Relaxed structures: NaScNb2O6

In NaScNb2O6, every Sc atom was replaced by Al, Ti or Fe. Each began in the structure of NaScNb2O6, and the atoms and the lattice relaxed within its symmetry.

NaFeNb2O6 (P4/mmm), held on the lattice of NaScNb2O6, spin-polarized, relaxed in PBE (VASP):
{"group": "P4/mmm", "cell": {"a": 3.99, "c": 7.926}, "sites": [["Fe", "1b", 0, 0, 0.5], ["Na", "1a", 0, 0, 0], ["Nb", "2h", 0.5, 0.5, 0.2507], ["O", "1c", 0.5, 0.5, 0], ["O", "1d", 0.5, 0.5, 0.5], ["O", "4i", 0, 0.5, 0.2569]]}
